Computed properties of Mg2HgIn2Sn (Pm)

Mg2HgIn2Sn was built from Mg2HgIn2Pb (Pm; itself made from Mg2Hg by substitution) by replacing Pb by Sn.

Method
We optimised the atoms and lattice with plane-wave PBEsol in VASP, keeping the symmetry. For comparison we relaxed it with the machine-learned potential MACE-MPA-0.

Computing times, on virtual CPUs of a shared server
Method | k-points | One run
PBEsol (VASP) | 5×8×4 | 2.9 min on 4 CPUs
r2SCAN (VASP) | 5×8×4 | 7.4 min on 8 CPUs
MACE-MPA-0 | n/a | under 1 s on 1 CPU
One run is the wall time to compute the 12-atom cell from scratch, at fixed geometry with those k-points, plus any analysis of its bands, orbitals and charges, which differs between methods.

The density of states is a broadened average over interpolated bands, and can be 20% or more from the value at the Fermi level itself.

Properties
Method | Formation energy (eV/atom) | Volume per atom (Å³) | Bulk modulus (GPa) | Density of states within 0.4 eV of E_F (states/eV per atom)
PBEsol | −0.120 | 23.28 | n/a | 0.40
MACE-MPA-0 | −0.072 | 24.61 | 38 | n/a

It has no band gap in PBEsol. Local-orbital rev-vdW-DF2 in the program CP2K has no result, as it failed a test of convergence.

Stability
At 0 K, MACE-MPA-0 finds no imaginary vibration in a supercell of 48 atoms.

Structure
The crystal is monoclinic (Pm). Its primitive cell in extended XYZ format, in Å:
12
Lattice="-0.2472 6.4975 0 0 0 4.4278 9.7053 0.1614 0" pbc="T T T"
Mg 2.239 2.555 0
Mg 2.225 5.789 0
Mg 7.095 0.787 2.214
Mg 4.043 4.262 2.214
In 7.172 4.124 2.214
In 5.498 2.499 0
In 0.693 0.804 2.214
In 8.732 5.701 0
Hg 1.093 4.132 2.214
Hg 5.342 5.776 0
Sn 8.787 2.523 0
Sn 3.83 1.002 2.214